Relaxed structures: SrCa3Mg8

In SrCa3Mg8, one Ca atom in 9 (next to 1 Ca, 12 Mg and 3 Sr) was replaced by Na or Y. All runs used one cell of 36 atoms, in which the atoms and the lattice relaxed.

Na substituting for Ca (next to 1 Ca, 12 Mg and 3 Sr) in SrCa3Mg8 (P3m1), 1 in 9, relaxed in PBE (VASP):
{"group": "P31m", "cell": {"a": 10.95, "c": 10.057}, "sites": [["Ca", "1a", 0, 0, 0.9339], ["Ca", "2b", "1/3", "2/3", 0.5649], ["Ca", "2b", "1/3", "2/3", 0.9394], ["Ca", "3c", 0, 0.3332, 0.0587], ["Mg", "3c", 0, 0.4963, 0.7527], ["Mg", "3c", 0, 0.663, 0.5003], ["Mg", "3c", 0, 0.6649, 0.9997], ["Mg", "3c", 0, 0.8355, 0.243], ["Mg", "6d", 0.1674, 0.3361, 0.7542], ["Mg", "6d", 0.1691, 0.6667, 0.2479], ["Na", "1a", 0, 0, 0.5663], ["Sr", "3c", 0, 0.3285, 0.4383]]}

Y substituting for Ca (next to 1 Ca, 12 Mg and 3 Sr) in SrCa3Mg8 (P3m1), 1 in 9, relaxed in PBE (VASP):
{"group": "P31m", "cell": {"a": 10.906, "c": 10.071}, "sites": [["Ca", "1a", 0, 0, 0.9368], ["Ca", "2b", "1/3", "2/3", 0.5658], ["Ca", "2b", "1/3", "2/3", 0.9372], ["Ca", "3c", 0, 0.3327, 0.0579], ["Mg", "3c", 0, 0.4994, 0.7534], ["Mg", "3c", 0, 0.6685, 0.0008], ["Mg", "3c", 0, 0.6714, 0.5009], ["Mg", "3c", 0, 0.8373, 0.2512], ["Mg", "6d", 0.1622, 0.3289, 0.7506], ["Mg", "6d", 0.1688, 0.6658, 0.2469], ["Sr", "3c", 0, 0.3335, 0.4383], ["Y", "1a", 0, 0, 0.5637]]}
